Relaxed structures: Ti

In strained Ti, one Ti atom in 36 was replaced by Mo or Hf. All runs used one cell of 36 atoms, in which the atoms and the lattice normal to the strained plane relaxed.

Ti (P63/mmc), under +1.6% of biaxial strain in the (0001) plane, relaxed in PBEsol (GPAW):
{"group": "P6_3/mmc", "cell": {"a": 2.943, "c": 4.534}, "sites": [["Ti", "2d", "1/3", "2/3", 0.75]]}

Mo substituting for Ti in Ti (P63/mmc), under +1.6% of biaxial strain in the (0001) plane, 1 in 36, relaxed in PBEsol (GPAW):
{"group": "P-6m2", "cell": {"a": 8.83, "c": 9.052}, "sites": [["Mo", "1a", 0, 0, 0], ["Ti", "1b", 0, 0, 0.5], ["Ti", "1c", "1/3", "2/3", 0], ["Ti", "1d", "1/3", "2/3", 0.5], ["Ti", "1e", "2/3", "1/3", 0], ["Ti", "1f", "2/3", "1/3", 0.5], ["Ti", "6l", 0.3339, 0.0024, 0], ["Ti", "6m", 0.0006, 0.3343, 0.5], ["Ti", "6n", 0.1097, 0.2194, 0.2484], ["Ti", "6n", 0.1118, 0.5559, 0.2488], ["Ti", "6n", 0.4463, 0.2231, 0.2505]]}

Hf substituting for Ti in Ti (P63/mmc), under +1.6% of biaxial strain in the (0001) plane, 1 in 36, relaxed in PBEsol (GPAW):
{"group": "P-6m2", "cell": {"a": 8.83, "c": 9.115}, "sites": [["Hf", "1a", 0, 0, 0], ["Ti", "1b", 0, 0, 0.5], ["Ti", "1c", "1/3", "2/3", 0], ["Ti", "1d", "1/3", "2/3", 0.5], ["Ti", "1e", "2/3", "1/3", 0], ["Ti", "1f", "2/3", "1/3", 0.5], ["Ti", "6l", 0.0022, 0.3381, 0], ["Ti", "6m", 0.3344, 0.0012, 0.5], ["Ti", "6n", 0.1107, 0.5554, 0.2513], ["Ti", "6n", 0.1134, 0.2267, 0.2534], ["Ti", "6n", 0.4438, 0.2219, 0.2494]]}
